Crystal record: GeSi7C8 (R3m)

GeSi7C8 was derived from SnSi7C8 (R3m; itself made from SiC by substitution) by replacing Sn by Ge.

Method
Structure relaxed by PBE in the program VASP. Relaxed separately: the machine-learned potential PET-OMat-S.

Computing times, on virtual CPUs of a shared server
Method | k-points | One run
PBE (VASP) | 12×12×12 | 3.7 min on 8 CPUs
PET-OMat-S | n/a | under 1 s on 1 CPU
One run is the wall time to compute the 16-atom cell from scratch, at fixed geometry with those k-points, plus any analysis of its bands, orbitals and charges, which differs between methods.

The formation energy's elemental references include diamond-cubic C.

Properties
Property | PBE | PET-OMat-S
Band gap (eV) | 1.39 | n/a
Formation energy (eV/atom) | −0.183 | −0.177
Volume per atom (Å³) | 10.70 | 10.69
Bulk modulus (GPa) | n/a | 203
Harmonic-mean electron mass (m_e) | 0.468 | n/a
Harmonic-mean hole mass (m_e) | 0.61 | n/a

In PBE the gap is indirect; the valence edge is mainly C p; the conduction edge is mainly Si p and C s. The tight-binding model GFN1-xTB disagrees on the band gap, giving 2.12 eV.

Stability
At 0 K, PET-OMat-S finds no imaginary vibration in a supercell of 64 atoms.

Structure
data_GeSi7C8
_symmetry_space_group_name_H-M 'R3m'
_symmetry_Int_Tables_number 160
_cell_length_a 3.115
_cell_length_b 3.115
_cell_length_c 61.161
_cell_angle_alpha 90
_cell_angle_beta 90
_cell_angle_gamma 120
loop_
_atom_site_label
_atom_site_fract_x
_atom_site_fract_y
_atom_site_fract_z
C1 0 0 0.0311
C2 0 0 0.5326
C3 0 0 0.907
C4 0 0 0.2817
C5 0 0 0.1548
C6 0 0 0.6563
C7 0 0 0.739
C8 0 0 0.447
Si1 0 0 0.1239
Si2 0 0 0.6253
Si3 0 0 0.4159
Si4 0 0 0
Si5 0 0 0.708
Si6 0 0 0.2506
Si7 0 0 0.876
Ge1 0 0 0.4999

Si has 4 C at 1.89 to 1.91 Å; Ge has 4 C at 1.94 to 2.00 Å.